Crystal record: CaCoAuSiGe (P-4m2)

CaCoAuSiGe was derived from CaCoCuSi2 (I-4m2) by replacing Cu by Au, then making a 2 + 2 superlattice of Si and Ge (001) planes.

We optimised the atoms and lattice with plane-wave PBEsol, keeping the symmetry. For comparison we relaxed it with the machine-learned potential PET-OMat-S and r2SCAN.

Computing times, on virtual CPUs of a shared AMD EPYC server
Method | k-points | One run
PBEsol | 8×8×3 | 89 s on 1 CPU
r2SCAN | 8×8×3 | 76 s on 1 CPU
PET-OMat-S | n/a | under 1 s on 1 CPU
PBEsol+DMFT (w2dynamics) | 8×8×4 | not given
One run is the wall time to compute the 10-atom cell from scratch, at fixed geometry with those k-points, plus any analysis of its bands, orbitals and charges, which differs between methods. DMFT's k-points and times are for primitive cells, which can have fewer atoms, and one run covers its bands and all the iterations of its loop.

The density of states is a broadened average over interpolated bands, and can be 20% or more from the value at the Fermi level itself. Bulk CaCoAuSiGe (2 + 2 superlattice) was computed with parallel spins. At its relaxed geometry under PBEsol, the lower of two antiparallel starts ends within 15 meV per magnetic atom, so the true order is left open.

Property | Method and value
Formation energy (eV/atom) | PBEsol gives −0.453, PET-OMat-S gives −0.404
Spin moment per atom (μB) | PBEsol gives 0.23, r2SCAN gives 0.31
Volume per atom (Å³) | PBEsol gives 17.13, PET-OMat-S gives 17.94
Bulk modulus (GPa) | PBEsol gives 103, PET-OMat-S gives 85
Density of states within 0.4 eV of E_F (states/eV per atom) | PBEsol gives 0.58, r2SCAN gives 0.42
Shear modulus (GPa) | PBEsol gives 49, PET-OMat-S gives 40

It has no band gap in PBEsol. Dynamical mean-field theory (PBEsol+DMFT in w2dynamics; U = 7.3 eV and J = 0.88 eV on Co d) describes the paramagnet at 600 K. Such results depend on U and J. The paramagnet is a metal whose quasiparticles are damped, so its mass enhancement is rough. It has a mass enhancement of 2.1 and unscreened d moments of up to 0.7 μB.

At 0 K, PBEsol finds no imaginary vibration at the zone centre.

{"space_group": "P-4m2 (No. 115)", "abc_angstrom": [4.083, 4.083, 10.276], "angles": [90, 90, 90], "sites": [["Ge", "2e", 0, 0, 0.3787], ["Si", "2f", 0.5, 0.5, 0.1165], ["Ca", "1a", 0, 0, 0], ["Ca", "1c", 0.5, 0.5, 0.5], ["Co", "2g", 0.5, 0, 0.242], ["Au", "2g", 0, 0.5, 0.2396]]}